Relaxed structures: W2Mo2S3Se5

Biaxial strain was applied to W2Mo2S3Se5 in the (0001) plane. Positive strain is tensile. The atoms and the rest of the lattice relaxed, so that the only stress is the imposed one.

W2Mo2S3Se5 (P3m1), -1.5% biaxial strain in the (0001) plane, relaxed in PBE+D3(BJ) (GPAW):
{"group": "P3m1", "cell": {"a": 3.18, "c": 25.107}, "sites": [["Mo", "1a", 0, 0, 0.6285], ["Mo", "1c", "2/3", "1/3", 0.8757], ["S", "1a", 0, 0, 0.4422], ["S", "1a", 0, 0, 0.9371], ["S", "1c", "2/3", "1/3", 0.6899], ["Se", "1a", 0, 0, 0.3113], ["Se", "1a", 0, 0, 0.8071], ["Se", "1c", "2/3", "1/3", 0.054], ["Se", "1c", "2/3", "1/3", 0.1913], ["Se", "1c", "2/3", "1/3", 0.5599], ["W", "1a", 0, 0, 0.1227], ["W", "1c", "2/3", "1/3", 0.3803]]}

W2Mo2S3Se5 (P3m1), -0.75% biaxial strain in the (0001) plane, relaxed in PBE+D3(BJ) (GPAW):
{"group": "P3m1", "cell": {"a": 3.204, "c": 25.035}, "sites": [["Mo", "1a", 0, 0, 0.6284], ["Mo", "1c", "2/3", "1/3", 0.8757], ["S", "1a", 0, 0, 0.442], ["S", "1a", 0, 0, 0.937], ["S", "1c", "2/3", "1/3", 0.6897], ["Se", "1a", 0, 0, 0.3114], ["Se", "1a", 0, 0, 0.8073], ["Se", "1c", "2/3", "1/3", 0.0542], ["Se", "1c", "2/3", "1/3", 0.1911], ["Se", "1c", "2/3", "1/3", 0.56], ["W", "1a", 0, 0, 0.1227], ["W", "1c", "2/3", "1/3", 0.3803]]}

W2Mo2S3Se5 (P3m1), +0.75% biaxial strain in the (0001) plane, relaxed in PBE+D3(BJ) (GPAW):
{"group": "P3m1", "cell": {"a": 3.253, "c": 24.897}, "sites": [["Mo", "1a", 0, 0, 0.6285], ["Mo", "1c", "2/3", "1/3", 0.8757], ["S", "1a", 0, 0, 0.4416], ["S", "1a", 0, 0, 0.9366], ["S", "1c", "2/3", "1/3", 0.6894], ["Se", "1a", 0, 0, 0.3118], ["Se", "1a", 0, 0, 0.8076], ["Se", "1c", "2/3", "1/3", 0.0546], ["Se", "1c", "2/3", "1/3", 0.1907], ["Se", "1c", "2/3", "1/3", 0.5604], ["W", "1a", 0, 0, 0.1228], ["W", "1c", "2/3", "1/3", 0.3803]]}

W2Mo2S3Se5 (P3m1), +1.5% biaxial strain in the (0001) plane, relaxed in PBE+D3(BJ) (GPAW):
{"group": "P3m1", "cell": {"a": 3.277, "c": 24.831}, "sites": [["Mo", "1a", 0, 0, 0.6285], ["Mo", "1c", "2/3", "1/3", 0.8757], ["S", "1a", 0, 0, 0.4415], ["S", "1a", 0, 0, 0.9365], ["S", "1c", "2/3", "1/3", 0.6892], ["Se", "1a", 0, 0, 0.3119], ["Se", "1a", 0, 0, 0.8078], ["Se", "1c", "2/3", "1/3", 0.0548], ["Se", "1c", "2/3", "1/3", 0.1906], ["Se", "1c", "2/3", "1/3", 0.5605], ["W", "1a", 0, 0, 0.1228], ["W", "1c", "2/3", "1/3", 0.3803]]}

W2Mo2S3Se5 (P3m1), +1.5% biaxial strain in the (0001) plane, other dimensions held, relaxed in PBE+D3(BJ) (GPAW):
{"group": "P3m1", "cell": {"a": 3.277, "c": 24.967}, "sites": [["Mo", "1a", 0, 0, 0.6284], ["Mo", "1c", "2/3", "1/3", 0.8757], ["S", "1a", 0, 0, 0.4411], ["S", "1a", 0, 0, 0.9362], ["S", "1c", "2/3", "1/3", 0.6889], ["Se", "1a", 0, 0, 0.3122], ["Se", "1a", 0, 0, 0.8081], ["Se", "1c", "2/3", "1/3", 0.0552], ["Se", "1c", "2/3", "1/3", 0.1903], ["Se", "1c", "2/3", "1/3", 0.5608], ["W", "1a", 0, 0, 0.1228], ["W", "1c", "2/3", "1/3", 0.3802]]}
